Relaxed structures: MoFeIr6

One point defect at a time was put into MoFeIr6: Fe vacancy; Mo vacancy; Fe-on-Ir antisite (next to 2 Fe, 8 Ir and 2 Mo). The perfect cell has 32 atoms. Its lattice was held, and the atoms relaxed.

A neutral Fe vacancy in MoFeIr6 (P4/mmm), 32-atom cell, spin-polarized, not the ground state, relaxed in r2SCAN:
{"group": "I4/mmm", "cell": {"a": 7.687, "c": 15.33}, "sites": [["Fe", "2b", 0, 0, 0.5], ["Fe", "4c", 0, 0.5, 0], ["Ir", "8f", 0.25, 0.25, 0.25], ["Ir", "8h", 0.2475, 0.2475, 0.5], ["Ir", "16n", 0, 0.2492, 0.3738], ["Ir", "16n", 0, 0.2496, 0.1242], ["Mo", "4d", 0, 0.5, 0.25], ["Mo", "4e", 0, 0, 0.2473]]}

A neutral Fe vacancy in MoFeIr6 (P4/mmm), 32-atom cell, spin-polarized, not the ground state, relaxed in PBEsol:
{"group": "I4/mmm", "cell": {"a": 7.636, "c": 15.243}, "sites": [["Fe", "2b", 0, 0, 0.5], ["Fe", "4c", 0, 0.5, 0], ["Ir", "8f", 0.25, 0.25, 0.25], ["Ir", "8h", 0.2468, 0.2468, 0.5], ["Ir", "16n", 0, 0.2492, 0.3748], ["Ir", "16n", 0, 0.2502, 0.1239], ["Mo", "4d", 0, 0.5, 0.25], ["Mo", "4e", 0, 0, 0.2471]]}

A neutral Mo vacancy in MoFeIr6 (P4/mmm), 32-atom cell, spin-polarized, not the ground state, relaxed in r2SCAN:
{"group": "I4/mmm", "cell": {"a": 7.687, "c": 15.33}, "sites": [["Fe", "4d", 0, 0.5, 0.25], ["Fe", "4e", 0, 0, 0.2474], ["Ir", "8f", 0.25, 0.25, 0.25], ["Ir", "8h", 0.2486, 0.2486, 0], ["Ir", "16n", 0, 0.2489, 0.1243], ["Ir", "16n", 0, 0.2489, 0.3753], ["Mo", "2b", 0, 0, 0.5], ["Mo", "4c", 0, 0.5, 0]]}

A neutral Mo vacancy in MoFeIr6 (P4/mmm), 32-atom cell, spin-polarized, not the ground state, relaxed in PBEsol:
{"group": "I4/mmm", "cell": {"a": 7.636, "c": 15.243}, "sites": [["Fe", "4d", 0, 0.5, 0.25], ["Fe", "4e", 0, 0, 0.2475], ["Ir", "8f", 0.25, 0.25, 0.25], ["Ir", "8h", 0.2482, 0.2482, 0], ["Ir", "16n", 0, 0.2491, 0.1253], ["Ir", "16n", 0, 0.2492, 0.3746], ["Mo", "2b", 0, 0, 0.5], ["Mo", "4c", 0, 0.5, 0]]}

A neutral Fe-on-Ir antisite (next to 2 Fe, 8 Ir and 2 Mo) in MoFeIr6 (P4/mmm), 32-atom cell, spin-polarized, not the ground state, relaxed in r2SCAN:
32
Lattice="0 7.6866 0 -7.6866 0 0 3.8433 3.8433 7.665" pbc="T T T"
Ir -5.788 1.922 0.006
Ir -1.898 1.922 0.006
Ir -3.843 1.922 1.898
Fe 0 1.922 1.939
Ir -5.776 3.839 1.914
Ir -1.911 3.839 1.914
Ir -3.843 5.765 1.909
Ir 0 5.765 1.903
Ir -5.776 7.691 1.914
Ir -1.911 7.691 1.914
Ir -5.768 1.922 3.819
Ir -1.919 1.922 3.819
Fe -3.843 3.848 3.83
Fe 0 3.83 3.818
Ir -1.913 5.765 3.839
Ir 1.913 5.765 3.839
Fe -3.843 7.682 3.83
Fe 0 7.7 3.818
Ir 0 9.608 5.745
Ir -1.919 3.846 5.761
Ir 1.919 3.846 5.761
Ir -3.843 5.765 5.761
Ir 0 5.765 5.766
Ir -1.919 7.684 5.761
Ir 1.919 7.684 5.761
Ir -3.843 9.608 5.763
Mo 0 3.842 7.662
Mo -3.843 7.693 7.662
Mo 0 7.688 7.662
Ir -1.915 9.608 7.658
Ir 1.915 9.608 7.658
Mo -3.843 11.524 7.662

A neutral Fe-on-Ir antisite (next to 2 Fe, 8 Ir and 2 Mo) in MoFeIr6 (P4/mmm), 32-atom cell, spin-polarized, not the ground state, relaxed in PBEsol:
32
Lattice="0 7.6357 0 -7.6357 0 0 3.8178 3.8178 7.6214" pbc="T T T"
Mo 0 0.011 0.012
Ir -5.752 1.909 0.015
Ir -1.884 1.909 0.015
Mo 0 3.807 0.012
Ir -3.818 1.909 1.904
Fe 0 1.909 1.915
Ir -5.746 3.806 1.912
Ir -1.89 3.806 1.912
Ir -3.818 5.727 1.91
Ir 0 5.727 1.906
Ir -5.746 7.647 1.912
Ir -1.89 7.647 1.912
Ir -1.886 1.909 3.793
Ir 1.886 1.909 3.793
Fe -3.818 3.819 3.814
Fe 0 3.784 3.78
Ir -1.899 5.727 3.816
Ir 1.899 5.727 3.816
Fe -3.818 7.635 3.814
Fe 0 7.67 3.78
Ir -1.906 3.819 5.716
Ir 1.906 3.819 5.716
Ir -3.818 5.727 5.715
Ir 0 5.727 5.724
Ir -1.906 7.634 5.716
Ir 1.906 7.634 5.716
Ir -3.818 9.545 5.715
Ir 0 9.545 5.708
Mo 0 3.818 7.619
Mo 0 7.635 7.619
Ir -1.902 9.545 7.618
Ir 1.902 9.545 7.618
